Trigonal FeCoNi3 from first principles

The starting structure is that of Ni (P6_3/mmc), with 1/5 of the Ni replaced by Co and 1/5 of the Ni replaced by Fe in one ordered arrangement.

We optimised the atoms and lattice with plane-wave PBEsol in our DFT code, keeping the symmetry. We then ran r2SCAN (VASP) on the result. For comparison we relaxed it with the machine-learned potential PET-OMat-S.

Computing times, on virtual CPUs of a shared AMD EPYC server
Method | k-points | One run
PBEsol (our DFT code) | 16×16×2 | 2.5 min on 1 CPU
r2SCAN (VASP) | 16×16×2 | not given
MS-B86bl (VASP) | 16×16×2 | not given
HSE06 (our DFT code) | 15×15×2 | 3.1 min on 16 CPUs
PET-OMat-S | n/a | under 1 s on 1 CPU
PBEsol+DMFT (w2dynamics) | 24×24×2 | not given
One run is the wall time to compute the 10-atom cell from scratch, at fixed geometry with those k-points, plus any analysis of its bands, orbitals and charges, which differs between methods. DMFT's k-points and times are for primitive cells, which can have fewer atoms, and one run covers its bands and all the iterations of its loop.

The density of states is a broadened average over interpolated bands, and can be 20% or more from the value at the Fermi level itself. Bulk FeCoNi3 was computed with parallel spins. At its relaxed geometry under PBEsol, the lower of two antiparallel starts ends about 20 meV per magnetic atom higher, and no other order was tried.

Property | Method and value
Formation energy (eV/atom) | PBEsol gives 0.010, PET-OMat-S gives 0.004
Bulk modulus (GPa) | PET-OMat-S gives 160
Density of states within 0.4 eV of E_F (states/eV per atom) | PBEsol gives 1.22, r2SCAN gives 0.93

The hybrid HSE06 in our DFT code disagrees on the density of states within 0.4 eV of E_F, giving 0.47 states/eV per atom. Local-orbital PBEsol in the program CP2K has no result, as it didn't converge within the allowed steps.

At 0 K, PET-OMat-S finds no imaginary vibration at the zone centre.

data_FeCoNi3
_symmetry_space_group_name_H-M 'P3m1'
_symmetry_Int_Tables_number 156
_cell_length_a 2.458
_cell_length_b 2.458
_cell_length_c 20.119
_cell_angle_alpha 90
_cell_angle_beta 90
_cell_angle_gamma 120
loop_
_atom_site_label
_atom_site_fract_x
_atom_site_fract_y
_atom_site_fract_z
Fe1 0.3333 0.6667 0.35
Fe2 0 0 0.8509
Co1 0.3333 0.6667 0.1498
Co2 0.3333 0.6667 0.7484
Ni1 0 0 0.0515
Ni2 0 0 0.2493
Ni3 0 0 0.4494
Ni4 0.3333 0.6667 0.5499
Ni5 0 0 0.6502
Ni6 0.3333 0.6667 0.9507